Relaxed structures: Sr2SnS4

A uniaxial stress strained Sr2SnS4 along [100]. Positive strain is tensile. The atoms and the rest of the lattice relaxed, so that the only stress is the imposed one.

Sr2SnS4 (Ama2), -2% uniaxial strain along [100], relaxed in r2SCAN (VASP):
{"group": "Ama2", "cell": {"a": 9.847, "b": 10.52, "c": 7.351}, "sites": [["S", "4b", 0.25, 0.0616, 0.5495], ["S", "4b", 0.25, 0.4283, 0.4782], ["S", "8c", 0.0539, 0.2286, 0.1301], ["Sn", "4b", 0.25, 0.2249, 0.3225], ["Sr", "4a", 0, 0, 0.7869], ["Sr", "4b", 0.25, 0.3114, 0.8322]]}

Sr2SnS4 (Ama2), -2% uniaxial strain along [100], relaxed in PBEsol (VASP):
{"group": "Ama2", "cell": {"a": 9.747, "b": 10.333, "c": 7.255}, "sites": [["S", "4b", 0.25, 0.0597, 0.5546], ["S", "4b", 0.25, 0.4313, 0.4798], ["S", "8c", 0.051, 0.2277, 0.1269], ["Sn", "4b", 0.25, 0.2239, 0.3214], ["Sr", "4a", 0, 0, 0.7876], ["Sr", "4b", 0.25, 0.3094, 0.8321]]}

Sr2SnS4 (Ama2), -1% uniaxial strain along [100], relaxed in r2SCAN (VASP):
{"group": "Ama2", "cell": {"a": 9.948, "b": 10.474, "c": 7.325}, "sites": [["S", "4b", 0.25, 0.0621, 0.5516], ["S", "4b", 0.25, 0.4285, 0.4774], ["S", "8c", 0.0552, 0.2279, 0.1289], ["Sn", "4b", 0.25, 0.2242, 0.3212], ["Sr", "4a", 0, 0, 0.7893], ["Sr", "4b", 0.25, 0.3109, 0.832]]}

Sr2SnS4 (Ama2), -1% uniaxial strain along [100], relaxed in PBEsol (VASP):
{"group": "Ama2", "cell": {"a": 9.847, "b": 10.288, "c": 7.23}, "sites": [["S", "4b", 0.25, 0.0602, 0.5568], ["S", "4b", 0.25, 0.4317, 0.4789], ["S", "8c", 0.0522, 0.2271, 0.1259], ["Sn", "4b", 0.25, 0.2233, 0.3202], ["Sr", "4a", 0, 0, 0.7897], ["Sr", "4b", 0.25, 0.309, 0.8319]]}

Sr2SnS4 (Ama2), +1% uniaxial strain along [100], relaxed in r2SCAN (VASP):
{"group": "Ama2", "cell": {"a": 10.149, "b": 10.394, "c": 7.283}, "sites": [["S", "4b", 0.25, 0.0632, 0.5548], ["S", "4b", 0.25, 0.4294, 0.4761], ["S", "8c", 0.0577, 0.2275, 0.1269], ["Sn", "4b", 0.25, 0.2236, 0.3192], ["Sr", "4a", 0, 0, 0.7935], ["Sr", "4b", 0.25, 0.3105, 0.8319]]}

Sr2SnS4 (Ama2), +1% uniaxial strain along [100], relaxed in PBEsol (VASP):
{"group": "Ama2", "cell": {"a": 10.045, "b": 10.209, "c": 7.189}, "sites": [["S", "4b", 0.25, 0.0612, 0.5602], ["S", "4b", 0.25, 0.4327, 0.4773], ["S", "8c", 0.0549, 0.2269, 0.1241], ["Sn", "4b", 0.25, 0.2226, 0.3182], ["Sr", "4a", 0, 0, 0.7937], ["Sr", "4b", 0.25, 0.3086, 0.8317]]}

Sr2SnS4 (Ama2), +2% uniaxial strain along [100], relaxed in r2SCAN (VASP):
{"group": "Ama2", "cell": {"a": 10.249, "b": 10.358, "c": 7.265}, "sites": [["S", "4b", 0.25, 0.0637, 0.5561], ["S", "4b", 0.25, 0.43, 0.4755], ["S", "8c", 0.059, 0.2276, 0.126], ["Sn", "4b", 0.25, 0.2235, 0.3182], ["Sr", "4a", 0, 0, 0.7956], ["Sr", "4b", 0.25, 0.3104, 0.8319]]}

Sr2SnS4 (Ama2), +2% uniaxial strain along [100], relaxed in PBEsol (VASP):
{"group": "Ama2", "cell": {"a": 10.145, "b": 10.174, "c": 7.172}, "sites": [["S", "4b", 0.25, 0.0618, 0.5616], ["S", "4b", 0.25, 0.4334, 0.4767], ["S", "8c", 0.0562, 0.227, 0.1232], ["Sn", "4b", 0.25, 0.2225, 0.3174], ["Sr", "4a", 0, 0, 0.7956], ["Sr", "4b", 0.25, 0.3086, 0.8317]]}

Sr2SnS4 (Ama2), +2% uniaxial strain along [100], other dimensions held, relaxed in r2SCAN (VASP):
{"group": "Ama2", "cell": {"a": 10.249, "b": 10.431, "c": 7.307}, "sites": [["S", "4b", 0.25, 0.0647, 0.5549], ["S", "4b", 0.25, 0.4296, 0.4755], ["S", "8c", 0.0596, 0.2288, 0.1267], ["Sn", "4b", 0.25, 0.2244, 0.319], ["Sr", "4a", 0, 0, 0.7944], ["Sr", "4b", 0.25, 0.3114, 0.8321]]}

Sr2SnS4 (Ama2), +2% uniaxial strain along [100], other dimensions held, relaxed in PBEsol (VASP):
{"group": "Ama2", "cell": {"a": 10.145, "b": 10.247, "c": 7.209}, "sites": [["S", "4b", 0.25, 0.0629, 0.5607], ["S", "4b", 0.25, 0.4329, 0.4765], ["S", "8c", 0.0567, 0.2282, 0.1238], ["Sn", "4b", 0.25, 0.2233, 0.3181], ["Sr", "4a", 0, 0, 0.7946], ["Sr", "4b", 0.25, 0.3097, 0.8319]]}
